Relaxed structures: LaSF

One point defect at a time was put into LaSF: F vacancy; S vacancy; S interstitial. The perfect cell has 24 atoms. Its lattice was held, and the atoms relaxed.

LaSF (P63/mmc), relaxed in WC (SIESTA):
{"group": "P6_3/mmc", "cell": {"a": 4.15, "c": 7.625}, "sites": [["F", "2c", "1/3", "2/3", 0.25], ["La", "2d", "1/3", "2/3", 0.75], ["S", "2a", 0, 0, 0]]}

A neutral F vacancy in LaSF (P63/mmc), 24-atom cell, spin-polarized, relaxed in PBEsol (VASP):
{"group": "P-6m2", "cell": {"a": 8.263, "c": 7.667}, "sites": [["F", "1f", "2/3", "1/3", 0.5], ["F", "3j", 0.5016, 0.0032, 0], ["F", "3k", 0.1673, 0.3346, 0.5], ["La", "1b", 0, 0, 0.5], ["La", "1e", "2/3", "1/3", 0], ["La", "3j", 0.1697, 0.3394, 0], ["La", "3k", 0.003, 0.5015, 0.5], ["S", "2h", "1/3", "2/3", 0.2511], ["S", "6n", 0.3229, 0.1614, 0.2444]]}

A neutral F vacancy in LaSF (P63/mmc), 24-atom cell, spin-polarized, relaxed in WC (SIESTA):
{"group": "P-6m2", "cell": {"a": 8.3, "c": 7.625}, "sites": [["F", "1f", "2/3", "1/3", 0.5], ["F", "3j", 0.5015, 0.0029, 0], ["F", "3k", 0.1671, 0.3343, 0.5], ["La", "1b", 0, 0, 0.5], ["La", "1e", "2/3", "1/3", 0], ["La", "3j", 0.1697, 0.3394, 0], ["La", "3k", 0.0025, 0.5013, 0.5], ["S", "2h", "1/3", "2/3", 0.2514], ["S", "6n", 0.3236, 0.1618, 0.2447]]}

A neutral S vacancy in LaSF (P63/mmc), 24-atom cell, spin-polarized, relaxed in PBEsol (VASP):
{"group": "P-3m1", "cell": {"a": 8.263, "c": 7.667}, "sites": [["F", "2d", "1/3", "2/3", 0.75], ["F", "6i", 0.1634, 0.3267, 0.2431], ["La", "2d", "1/3", "2/3", 0.2449], ["La", "6i", 0.1685, 0.337, 0.7465], ["S", "1b", 0, 0, 0.5], ["S", "3e", 0, 0.5, 0], ["S", "3f", 0, 0.5, 0.5]]}

A neutral S vacancy in LaSF (P63/mmc), 24-atom cell, spin-polarized, relaxed in WC (SIESTA):
{"group": "P-3m1", "cell": {"a": 8.3, "c": 7.625}, "sites": [["F", "2d", "1/3", "2/3", 0.7523], ["F", "6i", 0.164, 0.328, 0.2442], ["La", "2d", "1/3", "2/3", 0.247], ["La", "6i", 0.1678, 0.3357, 0.7481], ["S", "1b", 0, 0, 0.5], ["S", "3e", 0, 0.5, 0], ["S", "3f", 0, 0.5, 0.5]]}

A neutral S interstitial in LaSF (P63/mmc), 24-atom cell, relaxed in PBEsol (VASP):
25
Lattice="0 0 7.6665 4.1315 7.1559 0 -4.1315 7.1559 0" pbc="T T T"
S 0.046 7.297 0.014
S 1.967 10.624 0.014
F -0.053 4.801 1.73
La -2.063 5.962 1.656
La -0.06 2.461 1.779
La 1.97 5.977 1.779
F 1.935 8.424 1.845
F -2.153 8.341 1.93
F -0.037 12.006 1.93
La -0.072 9.583 2.041
S 3.459 7.544 3.524
S -2.012 3.609 3.838
S 2.005 3.613 3.798
S 0 7.093 3.838
S -3.151 6.59 4.135
F -0.006 9.545 5.599
La 0.05 4.742 5.653
F 0.032 2.341 5.761
F 2.12 5.958 5.761
La 2.025 8.372 5.818
La -1.989 8.361 5.906
La 0.028 11.854 5.906
F -1.925 5.882 6.268
S 4.066 7.194 7.643
S -2.048 10.723 7.665

A neutral S interstitial in LaSF (P63/mmc), 24-atom cell, relaxed in WC (SIESTA):
25
Lattice="0 0 7.6253 4.1499 7.1879 0 -4.1499 7.1879 0" pbc="T T T"
S 0.054 7.432 0.016
S 1.891 10.613 0.016
S -2.002 10.74 0.01
F -0.047 4.819 1.484
La -2.072 5.988 1.535
La -0.059 2.464 1.781
La 1.986 6.007 1.781
F -2.167 8.372 1.948
F 1.965 8.45 1.933
F -0.034 12.066 1.948
La -0.073 9.626 2.065
S 3.563 7.527 3.555
S -1.958 3.648 3.809
S 1.948 3.667 3.771
S 0.011 7.06 3.809
S -3.028 6.54 4.084
F -0.03 9.601 5.383
La 0.025 4.777 5.693
F 0.015 2.386 5.803
F 2.091 5.982 5.803
La -2.02 8.421 5.848
La 2.011 8.423 5.759
La -0.003 11.914 5.848
F -1.961 5.924 6.422
S 4.045 7.248 7.588
